WMoCo2 (Cmmm)

WMoCo2 was derived from TaMoCo2 (Cmmm; itself made from Mo by substitution) by replacing Ta by W.

Method
Structure relaxed by PBEsol in the program Quantum ESPRESSO. Also run on that structure: SCAN (VASP). Relaxed separately: the machine-learned potential PET-OMat-S.

Computing times, on virtual CPUs of a shared server
Method | k-points | One run
PBEsol (Quantum ESPRESSO) | 8×8×13 | 94 s on 4 CPUs
SCAN (VASP) | 8×8×13 | not given
PET-OMat-S | n/a | under 1 s on 1 CPU
One run is the wall time to compute the 4-atom cell from scratch, at fixed geometry with those k-points, plus any analysis of its bands, orbitals and charges, which differs between methods.

The density of states is a broadened average over interpolated bands, and can be 20% or more from the value at the Fermi level itself. The properties listed below are for a state with no moment on Co. The Fermi velocity is from interpolated bands, which at times puts it 10 to 20% too low.

Structure
The crystal is orthorhombic (Cmmm). Its primitive cell in POSCAR format:
WMoCo2
1.0
0 2.6195 -3.6548
0 2.6195 3.6548
2.627 0 0
Co Mo W
2 1 1
Direct
0 0.5 0
0.5 0 0
0.5 0.5 0.5
0 0 0.5

Properties
Property | PBEsol | PET-OMat-S | SCAN
Formation energy (eV/atom) | 0.021 | 0.038 | n/a
Volume per atom (Å³) | 12.57 | 13.04 | n/a
Bulk modulus (GPa) | n/a | 254 | n/a
Density of states at E_F (states/eV per atom) | 0.58 | n/a | 0.49
Mean Fermi velocity (10⁵ m/s) | 5.0 | n/a | 5.8

It has no band gap in PBEsol. The force field EAM has no result, as it relaxes the crystal to another structure.

Stability
At 0 K, PET-OMat-S finds no imaginary vibration in a supercell of 64 atoms. In PBEsol it is unstable against its elements.